Computed properties of InCu2PSe4 (I-42m)

This crystal was modelled from AgCu2PSe4 (I-42m) by replacing Ag by In.

Structure relaxed by r2SCAN in our DFT code. Relaxed separately: the hybrid HSE06 (our DFT code), PBEsol (our DFT code) and the machine-learned potential PET-MAD-S 1.6+D3(BJ).

Computing times, on virtual CPUs of a shared AMD EPYC server
Method | k-points | One run
r2SCAN (our DFT code) | 6×6×6 | 70 s on 1 CPU
PBEsol (our DFT code) | 6×6×6 | 88 s on 1 CPU
r2SCAN+D4+SOC (our DFT code) | 6×6×6 | 87 s on 2 CPUs
HLE17 (VASP) | 6×6×6 | not given
r2SCANh (our DFT code) | 3×3×3 | 76 s on 1 CPU
HSE06 (our DFT code) | 3×3×3 | 55 s on 1 CPU
PET-MAD-S 1.6+D3(BJ) | n/a | under 1 s on 1 CPU
One run is the wall time to compute the 8-atom cell from scratch, at fixed geometry with those k-points, plus any analysis of its bands, orbitals and charges, which differs between methods. Semilocal runs correct the energies, forces and stresses of r2SCANh (our DFT code) and HSE06 (our DFT code) for a coarse k-mesh, and a single run's time leaves them out.

A machine-learned potential finds that this structure, once disturbed, distorts and gains at least 29 meV per atom. The formation energy's elemental references include orthorhombic P. The HSE06 k-mesh is coarse, which can put its gap about 0.1 eV off.

Property | r2SCAN | HSE06 | PBEsol | PET-MAD-S 1.6+D3(BJ)
Band gap (eV) | 0.29 | 0.51 | 0.07 | n/a
Formation energy (eV/atom) | −0.181 | −0.198 | −0.105 | −0.165
Volume per atom (Å³) | 23.90 | 24.16 | 23.34 | 23.57
Harmonic-mean electron mass (m_e) | n/a | 0.342 | n/a | n/a
Harmonic-mean hole mass (m_e) | n/a | 1.37 | n/a | n/a
Highest TO phonon at Γ (cm⁻¹) | 228 | n/a | 232 | 237

At 0 K, r2SCAN finds no imaginary vibration at the zone centre, though PBEsol finds it unstable against strain.

{"space_group": "I-42m (No. 121)", "abc_angstrom": [5.726, 5.726, 11.664], "angles": [90, 90, 90], "sites": [["P", "2b", 0, 0, 0.5], ["Cu", "4d", 0, 0.5, 0.25], ["Se", "8i", 0.2564, 0.2564, 0.1384], ["In", "2a", 0, 0, 0]]}

In has 4 Se at 2.63 Å; Cu has 4 Se at 2.41 Å; P has 4 Se at 2.55 Å.